Relaxed structures: Mo3VS3Te5

One point defect at a time was put into Mo3VS3Te5: Te vacancy (site 4 of 5); S interstitial. The perfect cell has 24 atoms. Its lattice was held, and the atoms relaxed.

Mo3VS3Te5 (P1), relaxed in LDA (CP2K):
24
Lattice="0 6.7309 0 1.2014 3.3655 -5.7133 -13.3789 -1.6827 0.1591" pbc="T T T"
S -7.171 3.366 -5.498
S -7.171 6.731 -5.498
Te -0.484 5.053 -5.056
Te -0.484 8.419 -5.056
V -2.398 3.366 -4.34
V -2.398 6.731 -4.34
Mo -8.98 3.366 -3.896
Mo -8.98 6.731 -3.896
Te -11.021 1.683 -3.314
Te -11.021 5.049 -3.314
Te -4.66 3.363 -2.984
Te -4.66 6.729 -2.984
S -7.779 1.683 -2.645
S -7.779 5.049 -2.645
S -1.362 3.363 -2.305
S -1.362 6.729 -2.305
Mo -2.941 1.68 -1.734
Mo -2.941 5.045 -1.734
Mo -9.565 1.683 -1.027
Mo -9.565 5.049 -1.027
Te -11.628 0 -0.482
Te -11.628 3.366 -0.482
Te -5.077 1.682 -0.043
Te -5.077 5.047 -0.043

A neutral Te vacancy (site 4 of 5) in Mo3VS3Te5 (P1), 24-atom cell, relaxed in r2SCAN+rVV10 (our DFT code):
23
Lattice="0 6.8039 0 1.2181 3.4019 -5.7748 -13.7363 -1.701 0.1247" pbc="T T T"
S -7.37 3.401 -5.575
S -7.373 6.806 -5.579
Te -0.48 5.123 -5.126
Te -0.479 8.484 -5.126
V -2.399 3.401 -4.609
V -2.47 6.803 -4.4
Mo -9.206 3.403 -3.962
Mo -9.203 6.804 -3.959
Te -11.229 1.701 -3.368
Te -11.232 5.104 -3.371
Te -4.768 6.803 -3.001
S -7.981 1.706 -2.7
S -7.983 5.099 -2.698
S -1.897 3.401 -2.48
S -1.475 6.803 -2.285
Mo -3.07 1.64 -1.666
Mo -3.07 5.162 -1.666
Mo -9.792 1.7 -1.065
Mo -9.799 5.105 -1.067
Te -11.841 0.003 -0.508
Te -11.838 3.4 -0.505
Te -5.246 1.71 -0.029
Te -5.246 5.092 -0.03

A neutral Te vacancy (site 4 of 5) in Mo3VS3Te5 (P1), 24-atom cell, relaxed in rVV10 (our DFT code) (doubtful: it relaxed to a cell whose proportions differ from the given one's by over 8%):
23
Lattice="0 6.9125 0 1.2354 3.4563 -5.8641 -13.7666 -1.7281 0.1614" pbc="T T T"
S -7.349 3.456 -5.632
S -7.355 6.916 -5.637
Te -0.456 5.203 -5.201
Te -0.457 8.621 -5.199
V -2.408 3.457 -4.662
V -2.467 6.912 -4.461
Mo -9.204 3.458 -3.993
Mo -9.203 6.913 -3.99
Te -11.263 1.729 -3.388
Te -11.267 5.186 -3.392
Te -4.807 6.908 -3.046
S -7.97 1.733 -2.713
S -7.973 5.181 -2.712
S -1.884 3.455 -2.507
S -1.456 6.91 -2.32
Mo -3.073 1.659 -1.698
Mo -3.074 5.248 -1.695
Mo -9.799 1.728 -1.05
Mo -9.807 5.187 -1.053
Te -11.885 0.004 -0.486
Te -11.882 3.455 -0.484
Te -5.28 1.738 -0.031
Te -5.281 5.176 -0.026

A neutral Te vacancy (site 4 of 5) in Mo3VS3Te5 (P1), 24-atom cell, relaxed in LDA (CP2K):
23
Lattice="0 6.7309 0 1.2014 3.3655 -5.7133 -13.3789 -1.6827 0.1591" pbc="T T T"
S -7.127 3.364 -5.49
S -7.131 6.734 -5.49
Te -0.443 5.06 -5.057
Te -0.444 8.401 -5.058
V -2.35 3.366 -4.494
V -2.397 6.73 -4.353
Mo -8.941 3.367 -3.891
Mo -8.945 6.731 -3.89
Te -10.977 1.684 -3.306
Te -10.982 5.049 -3.31
Te -4.688 6.73 -2.978
S -7.733 1.683 -2.64
S -7.736 5.05 -2.639
S -1.728 3.363 -2.412
S -1.407 6.73 -2.266
Mo -2.974 1.63 -1.668
Mo -2.975 5.098 -1.669
Mo -9.523 1.682 -1.022
Mo -9.531 5.05 -1.026
Te -11.583 0.003 -0.478
Te -11.581 3.364 -0.478
Te -5.145 1.687 -0.028
Te -5.144 5.043 -0.028

A neutral S interstitial in Mo3VS3Te5 (P1), 24-atom cell, relaxed in r2SCAN+rVV10 (our DFT code) (doubtful: the cells may differ in a second way, such as a distortion that only some of them made, so their differences needn't come from the stated change):
25
Lattice="0 6.8039 0 1.2181 3.4019 -5.7748 -13.7363 -1.701 0.1247" pbc="T T T"
Te -4.357 5.226 -4.96
Te -4.262 8.636 -4.973
Mo -8.725 3.404 -4.834
Mo -8.775 6.804 -4.82
Te -0.843 8.667 -4.302
Te -10.797 1.706 -4.201
Te -10.814 5.091 -4.233
Te -0.788 5.254 -4.246
V -2.8 6.887 -3.708
S -7.556 1.698 -3.577
V -2.796 3.577 -3.581
S -7.579 5.118 -3.566
Te -5.078 3.525 -2.185
Te -4.98 6.943 -2.155
Mo -9.287 1.667 -1.888
Mo -9.344 5.121 -1.905
S -1.779 3.532 -1.5
S -1.99 6.982 -1.54
Te -11.402 3.368 -1.37
Te -13.385 -0.721 -1.265
S -10.885 0.013 -1.25
Mo -3.396 5.143 -0.898
Mo -3.446 1.943 -0.798
S -8.16 3.413 -0.654
S -8.056 -0.018 -0.637

A neutral S interstitial in Mo3VS3Te5 (P1), 24-atom cell, relaxed in rVV10 (our DFT code) (doubtful: the cells may differ in a second way, such as a distortion that only some of them made, so their differences needn't come from the stated change):
25
Lattice="0 6.9125 0 1.2354 3.4563 -5.8641 -13.7666 -1.7281 0.1614" pbc="T T T"
Te -4.372 5.299 -5.022
Te -4.285 8.766 -5.035
Mo -8.724 3.466 -4.887
Mo -8.779 6.919 -4.875
Te -0.793 8.803 -4.354
Te -10.854 5.179 -4.283
Te -0.753 5.333 -4.297
Te -10.832 1.739 -4.241
V -2.796 6.996 -3.765
S -7.548 1.732 -3.616
V -2.786 3.619 -3.624
S -7.574 5.208 -3.604
Te -5.106 3.572 -2.204
Te -5.008 7.041 -2.173
Mo -9.29 1.705 -1.895
Mo -9.352 5.21 -1.916
S -2.007 7.077 -1.558
S -1.762 3.582 -1.51
Te -11.449 3.431 -1.371
Te -13.42 -0.729 -1.235
S -10.899 0.027 -1.248
Mo -3.405 5.206 -0.885
Mo -3.453 1.972 -0.795
S -8.05 -0.01 -0.629
S -8.161 3.479 -0.646

A neutral S interstitial in Mo3VS3Te5 (P1), 24-atom cell, relaxed in LDA (CP2K) (doubtful: the cells may differ in a second way, such as a distortion that only some of them made, so their differences needn't come from the stated change):
25
Lattice="0 6.7309 0 1.2014 3.3655 -5.7133 -13.3789 -1.6827 0.1591" pbc="T T T"
Te -4.282 5.145 -4.889
Te -4.218 8.519 -4.907
Mo -8.445 3.391 -4.761
Mo -8.498 6.751 -4.75
Te -10.549 5.056 -4.175
Te -0.745 5.173 -4.179
Te -0.776 8.552 -4.231
Te -10.525 1.71 -4.137
V -2.742 6.813 -3.661
S -7.292 1.696 -3.525
V -2.737 3.493 -3.535
S -7.316 5.089 -3.508
Te -5.004 3.461 -2.152
Te -4.913 6.837 -2.124
Mo -9.058 5.089 -1.862
Mo -8.998 1.681 -1.847
S -1.731 3.463 -1.474
S -1.963 6.863 -1.521
Te -11.13 3.362 -1.34
Te -13.034 -0.683 -1.194
S -10.572 0.047 -1.218
Mo -3.333 5.061 -0.852
Mo -3.374 1.89 -0.78
S -7.779 0.009 -0.611
S -7.886 3.403 -0.62
